Relaxed structures: MgTiIrGa

In MgTiIrGa, one Ti atom in 16 was replaced by Nb or Ta. All runs used one cell of 64 atoms, in which the atoms and the lattice relaxed.

MgTiIrGa (F-43m), relaxed in r2SCAN:
{"group": "F-43m", "cell": {"a": 6.202}, "sites": [["Ga", "4d", 0.25, 0.25, 0.75], ["Ir", "4b", 0, 0, 0.5], ["Mg", "4a", 0, 0, 0], ["Ti", "4c", 0.25, 0.25, 0.25]]}

MgTiIrGa (F-43m), relaxed in r2SCAN+rVV10:
{"group": "F-43m", "cell": {"a": 6.185}, "sites": [["Ga", "4d", 0.25, 0.25, 0.75], ["Ir", "4b", 0, 0, 0.5], ["Mg", "4a", 0, 0, 0], ["Ti", "4c", 0.25, 0.25, 0.25]]}

Nb substituting for Ti in MgTiIrGa (F-43m), 1 in 16, relaxed in r2SCAN:
{"group": "I-43m", "cell": {"a": 12.416}, "sites": [["Ga", "8c", 0.2491, 0.2491, 0.7509], ["Ga", "12d", 0, 0.25, 0.5], ["Ga", "12e", 0, 0, 0.2506], ["Ir", "8c", 0.1247, 0.1247, 0.8753], ["Ir", "24g", 0.125, 0.125, 0.3748], ["Mg", "8c", 0.1274, 0.1274, 0.1274], ["Mg", "24g", 0.1246, 0.375, 0.375], ["Nb", "2a", 0, 0, 0], ["Ti", "6b", 0, 0, 0.5], ["Ti", "24g", 0.0005, 0.2504, 0.7496]]}

Nb substituting for Ti in MgTiIrGa (F-43m), 1 in 16, relaxed in PBEsol:
{"group": "I-43m", "cell": {"a": 12.368}, "sites": [["Ga", "8c", 0.249, 0.249, 0.751], ["Ga", "12d", 0, 0.25, 0.5], ["Ga", "12e", 0, 0, 0.2506], ["Ir", "8c", 0.1247, 0.1247, 0.8753], ["Ir", "24g", 0.125, 0.125, 0.3748], ["Mg", "8c", 0.1274, 0.1274, 0.1274], ["Mg", "24g", 0.1246, 0.3751, 0.3751], ["Nb", "2a", 0, 0, 0], ["Ti", "6b", 0, 0, 0.5], ["Ti", "24g", 0.0005, 0.2504, 0.7496]]}

Nb substituting for Ti in MgTiIrGa (F-43m), 1 in 16, relaxed in r2SCAN+rVV10:
{"group": "I-43m", "cell": {"a": 12.383}, "sites": [["Ga", "8c", 0.2491, 0.2491, 0.7509], ["Ga", "12d", 0, 0.25, 0.5], ["Ga", "12e", 0, 0, 0.2506], ["Ir", "8c", 0.1247, 0.1247, 0.8753], ["Ir", "24g", 0.125, 0.125, 0.3748], ["Mg", "8c", 0.1273, 0.1273, 0.1273], ["Mg", "24g", 0.1246, 0.375, 0.375], ["Nb", "2a", 0, 0, 0], ["Ti", "6b", 0, 0, 0.5], ["Ti", "24g", 0.0004, 0.2504, 0.7496]]}

Ta substituting for Ti in MgTiIrGa (F-43m), 1 in 16, relaxed in r2SCAN:
{"group": "I-43m", "cell": {"a": 12.416}, "sites": [["Ga", "8c", 0.2487, 0.2487, 0.7513], ["Ga", "12d", 0, 0.25, 0.5], ["Ga", "12e", 0, 0, 0.2506], ["Ir", "8c", 0.1239, 0.1239, 0.8761], ["Ir", "24g", 0.1251, 0.1251, 0.3747], ["Mg", "8c", 0.1279, 0.1279, 0.1279], ["Mg", "24g", 0.1246, 0.3751, 0.3751], ["Ta", "2a", 0, 0, 0], ["Ti", "6b", 0, 0, 0.5], ["Ti", "24g", 0.0004, 0.2504, 0.7496]]}

Ta substituting for Ti in MgTiIrGa (F-43m), 1 in 16, relaxed in PBEsol:
{"group": "I-43m", "cell": {"a": 12.369}, "sites": [["Ga", "8c", 0.2487, 0.2487, 0.7513], ["Ga", "12d", 0, 0.25, 0.5], ["Ga", "12e", 0, 0, 0.2506], ["Ir", "8c", 0.124, 0.124, 0.876], ["Ir", "24g", 0.1251, 0.1251, 0.3747], ["Mg", "8c", 0.128, 0.128, 0.128], ["Mg", "24g", 0.1246, 0.3751, 0.3751], ["Ta", "2a", 0, 0, 0], ["Ti", "6b", 0, 0, 0.5], ["Ti", "24g", 0.0004, 0.2504, 0.7496]]}

Ta substituting for Ti in MgTiIrGa (F-43m), 1 in 16, relaxed in r2SCAN+rVV10:
{"group": "I-43m", "cell": {"a": 12.382}, "sites": [["Ga", "8c", 0.2487, 0.2487, 0.7513], ["Ga", "12d", 0, 0.25, 0.5], ["Ga", "12e", 0, 0, 0.2506], ["Ir", "8c", 0.1239, 0.1239, 0.8761], ["Ir", "24g", 0.1251, 0.1251, 0.3747], ["Mg", "8c", 0.1279, 0.1279, 0.1279], ["Mg", "24g", 0.1247, 0.3751, 0.3751], ["Ta", "2a", 0, 0, 0], ["Ti", "6b", 0, 0, 0.5], ["Ti", "24g", 0.0004, 0.2504, 0.7496]]}
